Computed properties of YBAlN3 (P21)

This crystal was built from YGaAlN3 (P21; itself made from YGa2N3 by substitution) by replacing Ga by B.

Structure relaxed by PBE in the program VASP.

Computing times, on virtual CPUs of a shared server
Method | k-points | One run
PBE (VASP) | 5×5×5 | 2.6 min on 1 CPU
One run is the wall time to compute the 12-atom cell from scratch, at fixed geometry with those k-points, plus any analysis of its bands, orbitals and charges, which differs between methods.

The crystal is monoclinic, P21 (No. 4), with a = 5.305 Å, b = 4.845 Å, c = 5.455 Å, β = 117.3°. Its sites are N 2a (0.397, 0.628, 0.300), 2a (0.460, 0.195, 0.086), 2a (0.974, 0.034, 0.245); Al 2a (0.367, 0.010, 0.342); B 2a (0.356, 0.515, 0.016); Y 2a (0.063, 0.029, 0.732). Y has 5 N at 2.25 to 2.48 Å; Al has 4 N at 1.86 to 1.91 Å; B has 4 N at 1.56 to 1.68 Å.

Band gap (eV): PBE gives 1.55
Formation energy (eV/atom): PBE gives −1.198
Volume per atom (Å³): PBE gives 10.39
Harmonic-mean electron mass (m_e): PBE gives 0.721
Harmonic-mean hole mass (m_e): PBE gives 1.07

In PBE the gap is indirect; the valence edge is mainly N p; the conduction edge is mainly Y d. The machine-learned potential SevenNet-l3i5 has no result, as it relaxes the crystal to another structure.